Relaxed structures: K4P3Br3

In K4P3Br3, every K atom was replaced by Na, Rb or Cs. Each began in the structure of K4P3Br3, and the atoms and the lattice relaxed within its symmetry.

Rb4P3Br3 (Cm), held on the lattice of K4P3Br3, relaxed in PBE (VASP):
{"group": "Cm", "cell": {"a": 11.608, "b": 8.17, "c": 9.439, "beta": 108.77}, "sites": [["Br", "2a", 0.241, 0, 0.2284], ["Br", "4b", 0.0878, 0.2575, 0.5612], ["P", "2a", 0.3554, 0.5, 0.9228], ["P", "4b", 0.3741, 0.2623, 0.9426], ["Rb", "2a", 0.0437, 0.5, 0.2671], ["Rb", "2a", 0.1185, 0, 0.8498], ["Rb", "2a", 0.3548, 0, 0.6013], ["Rb", "2a", 0.4628, 0.5, 0.2987]]}
